Relaxed structures: CoCu2

Shear strain was applied to CoCu2 between [001] and [100]. The strain is the decrease of the right angle between them, in hundredths of a radian. Indices refer to the conventional cell of the ordered crystal (I4/mmm). On the cubic axes of the simpler crystal in which Co and Cu aren't told apart, [001] is of the type <100> and [100] is of the type <110>. Only the atoms relaxed in the strained cells.

CoCu2 (I4/mmm), +1.2% shear strain between [001] and [100], spin-polarized, relaxed in PBEsol (VASP):
{"group": "C2/m", "cell": {"a": 11.258, "b": 2.452, "c": 2.452, "beta": 101.89}, "sites": [["Co", "2d", 0, 0.5, 0.5], ["Cu", "4i", 0.1654, 0, 0.1646]]}

CoCu2 (I4/mmm), +2.4% shear strain between [001] and [100], spin-polarized, relaxed in PBEsol (VASP):
{"group": "C2/m", "cell": {"a": 11.23, "b": 2.452, "c": 2.452, "beta": 101.23}, "sites": [["Co", "2d", 0, 0.5, 0.5], ["Cu", "4i", 0.1654, 0, 0.1638]]}

CoCu2 (I4/mmm), +3.6% shear strain between [001] and [100], spin-polarized, relaxed in PBEsol (VASP):
{"group": "C2/m", "cell": {"a": 11.202, "b": 2.452, "c": 2.452, "beta": 100.57}, "sites": [["Co", "2d", 0, 0.5, 0.5], ["Cu", "4i", 0.1653, 0, 0.1629]]}
